CuHfAs2 (R-3m)

This crystal was built from MgHfAs2 (R-3m) by replacing Mg by Cu.

How was it computed?
Structure relaxed by r2SCAN in a DFT program. Relaxed separately: the hybrid HSE06, PBEsol and the machine-learned potential SevenNet-l3i5.

Computing times, on virtual CPUs of a shared AMD EPYC server
Method | k-points | One run
r2SCAN | 12×12×12 | 77 s on 1 CPU
PBEsol | 12×12×12 | 58 s on 1 CPU
HSE06 | 10×10×10 | 47 s on 8 CPUs
SevenNet-l3i5 | n/a | under 1 s on 1 CPU
One run is the wall time to compute the 4-atom cell from scratch, at fixed geometry with those k-points, plus any analysis of its bands, orbitals and charges, which differs between methods.

A machine-learned potential finds that this structure, once disturbed, distorts and gains at least 170 meV per atom. The Fermi velocity is from interpolated bands, which at times puts it 10 to 20% too low. HSE06 tends to make a metal's bands too wide and its moments too large, so a GGA is often nearer to measurement. The density of states is a broadened average over interpolated bands, and can be 20% or more from the value at the Fermi level itself.

Where are the atoms?
Trigonal, R-3m (No. 166, hexagonal axes), with a = 3.819 Å, c = 17.799 Å
Cu 3a (0, 0, 0)
As 6c (0, 0, 0.2545)
Hf 3b (0, 0, 1/2)

What does the calculation predict?
Formation energy (eV/atom): r2SCAN gives −0.355, HSE06 gives −0.358, PBEsol gives −0.264, SevenNet-l3i5 gives −0.378
Volume per atom (Å³): r2SCAN gives 18.73, HSE06 gives 18.91, PBEsol gives 18.07, SevenNet-l3i5 gives 18.28
Bulk modulus (GPa): SevenNet-l3i5 gives 103
Density of states at E_F (states/eV per atom): r2SCAN gives 0.58, HSE06 gives 0.46, PBEsol gives 0.58
Highest phonon at Γ (cm⁻¹): r2SCAN gives 195, PBEsol gives 195, SevenNet-l3i5 gives 212
Mean Fermi velocity (10⁵ m/s): r2SCAN gives 5.1, HSE06 gives 6.0, PBEsol gives 5.1

It has no band gap in r2SCAN. It has none in HSE06 either.

What is known of its stability?
At 0 K, r2SCAN finds no imaginary vibration at the zone centre, though SevenNet-l3i5 finds it unstable, with imaginary vibration in a supercell of 32 atoms (down to 48i cm⁻¹).